Relaxed structures: ScAsTe

Films of ScAsTe with (100) faces were cut to different thicknesses. Each has the bulk's composition, and bare surfaces. Indices refer to the conventional cell of the ordered crystal (P4/nmm). The in-plane lattice was held at the bulk's, and all atoms relaxed.

The (100) surface of ScAsTe (P4/nmm), 3.9 Å film, relaxed in r2SCAN:
6
Lattice="3.911 0 0 0 8.765 0 0 0 14.9387" pbc="T T F"
Te 1.956 4.85 5.739
As 0 0.186 6.649
Sc 0 6.179 7.277
Sc 1.956 2.586 7.662
As 1.956 8.579 8.29
Te 0 3.915 9.2

The (100) surface of ScAsTe (P4/nmm), 3.9 Å film, relaxed in PBEsol:
6
Lattice="3.8806 0 0 0 8.5058 0 0 0 14.9387" pbc="T T F"
Te 1.94 4.704 5.733
As 0 0.218 6.66
Sc 0 5.994 7.299
Sc 1.94 2.511 7.64
As 1.94 8.287 8.279
Te 0 3.802 9.205

The (100) surface of ScAsTe (P4/nmm), 5.8 Å film, relaxed in r2SCAN:
9
Lattice="3.911 0 0 0 8.765 0 0 0 16.8775" pbc="T T F"
Te 1.956 5.337 6.362
As 0 0.197 6.483
Sc 1.956 2.157 6.693
As 1.956 0.026 8.439
Te 0 3.378 8.439
Sc 0 6.436 8.439
Sc 1.956 2.157 10.185
As 0 0.197 10.394
Te 1.956 5.337 10.516

The (100) surface of ScAsTe (P4/nmm), 5.8 Å film, relaxed in PBEsol:
9
Lattice="3.8806 0 0 0 8.5058 0 0 0 16.8775" pbc="T T F"
Te 1.94 5.189 6.39
As 0 0.139 6.514
Sc 1.94 2.104 6.681
As 1.94 0.024 8.439
Te 0 3.276 8.439
Sc 0 6.314 8.439
Sc 1.94 2.104 10.196
As 0 0.139 10.363
Te 1.94 5.189 10.487

The (100) surface of ScAsTe (P4/nmm), 7.8 Å film, relaxed in r2SCAN:
12
Lattice="3.911 0 0 0 8.765 0 0 0 18.8162" pbc="T T F"
Te 1.956 4.829 5.799
As 0 8.66 6.253
Sc 1.956 2.177 6.981
Sc 0 5.99 7.573
As 1.956 8.427 7.889
Te 0 3.085 8.813
Te 1.956 5.68 10.003
As 0 0.338 10.927
Sc 1.956 2.775 11.243
Sc 0 6.588 11.835
As 1.956 0.105 12.563
Te 0 3.936 13.017

The (100) surface of ScAsTe (P4/nmm), 7.8 Å film, relaxed in PBEsol:
12
Lattice="3.8806 0 0 0 8.5058 0 0 0 18.8162" pbc="T T F"
Te 1.94 4.838 5.891
As 0 8.46 6.458
Sc 1.94 2.195 6.963
Sc 0 5.921 7.734
As 1.94 8.275 8.112
Te 0 3.05 8.789
Te 1.94 5.456 10.027
As 0 0.231 10.704
Sc 1.94 2.584 11.082
Sc 0 6.311 11.854
As 1.94 0.046 12.359
Te 0 3.668 12.925

The (100) surface of ScAsTe (P4/nmm), 9.7 Å film, relaxed in r2SCAN:
15
Lattice="3.911 0 0 0 8.765 0 0 0 20.755" pbc="T T F"
Te 1.956 5.267 6.29
As 0 0.19 6.461
Sc 1.956 2.282 6.803
Sc 0 6.521 8.219
As 1.956 8.763 8.273
Te 0 3.317 8.578
Sc 1.956 1.973 10.377
Te 1.956 5.728 10.377
As 0 8.667 10.377
Te 0 3.317 12.177
Sc 0 6.521 12.536
As 1.956 8.763 12.482
Sc 1.956 2.282 13.952
As 0 0.19 14.294
Te 1.956 5.267 14.465

The (100) surface of ScAsTe (P4/nmm), 9.7 Å film, relaxed in PBEsol:
15
Lattice="3.8806 0 0 0 8.5058 0 0 0 20.755" pbc="T T F"
Te 1.94 5.146 6.356
As 0 0.136 6.536
Sc 1.94 2.183 6.786
Sc 0 6.327 8.292
As 1.94 0 8.372
Te 0 3.24 8.538
Sc 1.94 2.053 10.377
Te 1.94 5.428 10.377
As 0 8.449 10.377
Te 0 3.24 12.217
As 1.94 0 12.383
Sc 0 6.327 12.463
Sc 1.94 2.183 13.969
As 0 0.136 14.219
Te 1.94 5.146 14.399
